Relaxed structures: W2MoO9

A uniaxial stress strained W2MoO9 along [001]. Positive strain is tensile. Indices refer to the conventional cell of the ordered crystal (Cmmm). On the hexagonal axes of the simpler crystal in which Mo and W aren't told apart, [001] is of the type <0001>. The atoms and the rest of the lattice relaxed, so that the only stress is the imposed one.

W2MoO9 (Cmmm), -1.6% uniaxial strain along [001], relaxed in PBE (VASP):
{"group": "Cmmm", "cell": {"a": 7.468, "b": 12.907, "c": 3.768}, "sites": [["Mo", "2b", 0, 0.5, 0], ["O", "2c", 0, 0.5, 0.5], ["O", "4f", 0.25, 0.25, 0.5], ["O", "4i", 0, 0.2142, 0], ["O", "8p", 0.1771, 0.3928, 0], ["W", "4e", 0.25, 0.25, 0]]}

W2MoO9 (Cmmm), -0.8% uniaxial strain along [001], relaxed in PBE (VASP):
{"group": "Cmmm", "cell": {"a": 7.464, "b": 12.899, "c": 3.799}, "sites": [["Mo", "2b", 0, 0.5, 0], ["O", "2c", 0, 0.5, 0.5], ["O", "4f", 0.25, 0.25, 0.5], ["O", "4i", 0, 0.2142, 0], ["O", "8p", 0.1771, 0.3928, 0], ["W", "4e", 0.25, 0.25, 0]]}

W2MoO9 (Cmmm), +0.8% uniaxial strain along [001], relaxed in PBE (VASP):
{"group": "Cmmm", "cell": {"a": 7.455, "b": 12.884, "c": 3.86}, "sites": [["Mo", "2b", 0, 0.5, 0], ["O", "2c", 0, 0.5, 0.5], ["O", "4f", 0.25, 0.25, 0.5], ["O", "4i", 0, 0.2142, 0], ["O", "8p", 0.1771, 0.3928, 0], ["W", "4e", 0.25, 0.25, 0]]}

W2MoO9 (Cmmm), +1.6% uniaxial strain along [001], relaxed in PBE (VASP):
{"group": "Cmmm", "cell": {"a": 7.451, "b": 12.877, "c": 3.891}, "sites": [["Mo", "2b", 0, 0.5, 0], ["O", "2c", 0, 0.5, 0.5], ["O", "4f", 0.25, 0.25, 0.5], ["O", "4i", 0, 0.2142, 0], ["O", "8p", 0.1772, 0.3928, 0], ["W", "4e", 0.25, 0.25, 0]]}

W2MoO9 (Cmmm), +1.6% uniaxial strain along [001], other dimensions held, relaxed in PBE (VASP):
{"group": "Cmmm", "cell": {"a": 7.46, "b": 12.891, "c": 3.891}, "sites": [["Mo", "2b", 0, 0.5, 0], ["O", "2c", 0, 0.5, 0.5], ["O", "4f", 0.25, 0.25, 0.5], ["O", "4i", 0, 0.2143, 0], ["O", "8p", 0.1769, 0.3927, 0], ["W", "4e", 0.25, 0.25, 0]]}
